Mg3Ga3Si2TaO14 (P321)

This crystal was derived from Ca3Ga3Si2TaO14 (P321) by replacing Ca by Mg.

The DFT code relaxed the cell in r2SCAN, with the DFT code's soft PAW datasets, plane waves to 500 eV, Gaussian smearing of 0.02 eV. That geometry also served for the hybrid HSE06. A copy was also relaxed with PBEsol.

Computing times, on virtual CPUs of a shared AMD EPYC server
Method | k-points | One run
r2SCAN | 3×3×4 | 54 s on 1 CPU
PBEsol | 3×3×4 | 33 s on 1 CPU
r2SCAN+D3(BJ) | 3×3×4 | 30 s on 1 CPU
HSE06 | 2×2×3 | 78 s on 1 CPU
One run is the wall time to compute the 23-atom cell from scratch, at fixed geometry with those k-points, plus any analysis of its bands, orbitals and charges, which differs between methods.

A machine-learned potential finds that this structure, once disturbed, distorts and gains at least 21 meV per atom.

data_Mg3Ga3Si2TaO14
_symmetry_space_group_name_H-M 'P321'
_symmetry_Int_Tables_number 150
_cell_length_a 7.795
_cell_length_b 7.795
_cell_length_c 4.817
_cell_angle_alpha 90
_cell_angle_beta 90
_cell_angle_gamma 120
loop_
_atom_site_label
_atom_site_fract_x
_atom_site_fract_y
_atom_site_fract_z
O1 0.3333 0.6667 0.2511
O2 0.0741 0.2328 0.241
O3 0.6448 0.1317 0.2756
Si1 0.6667 0.3333 0.4194
Mg1 0 0.4155 0
Ga1 0 0.736 0.5
Ta1 0 0 0

Property | r2SCAN | HSE06 | PBEsol
Band gap (eV) | 4.32 | 5.41 | 3.61
Formation energy (eV/atom) | −2.668 | n/a | −2.495
Volume per atom (Å³) | 11.02 | n/a | 11.02
Harmonic-mean electron mass (m_e) | 0.578 | n/a | 0.458
Long-wavelength refractive index | 1.82 | n/a | 1.90
Highest TO phonon at Γ (cm⁻¹) | 1021 | n/a | 994

In r2SCAN the gap is indirect; the valence edge is mainly O p; the conduction edge is mainly Ta d, Ga s and O s.

At 0 K, r2SCAN finds it unstable, with imaginary vibration at the zone centre (down to 154i cm⁻¹).